Relaxed structures: YSc2InN4

In YSc2InN4, every In atom was replaced by Al or Ga. Each began in the structure of YSc2InN4, and the atoms and the lattice relaxed within its symmetry.

YSc2GaN4 (I4/mmm), held on the lattice of YSc2InN4, relaxed in PBEsol (VASP):
{"group": "I4/mmm", "cell": {"a": 4.641, "c": 9.212}, "sites": [["Ga", "2b", 0, 0, 0.5], ["N", "4c", 0, 0.5, 0], ["N", "4e", 0, 0, 0.2606], ["Sc", "4d", 0, 0.5, 0.25], ["Y", "2a", 0, 0, 0]]}
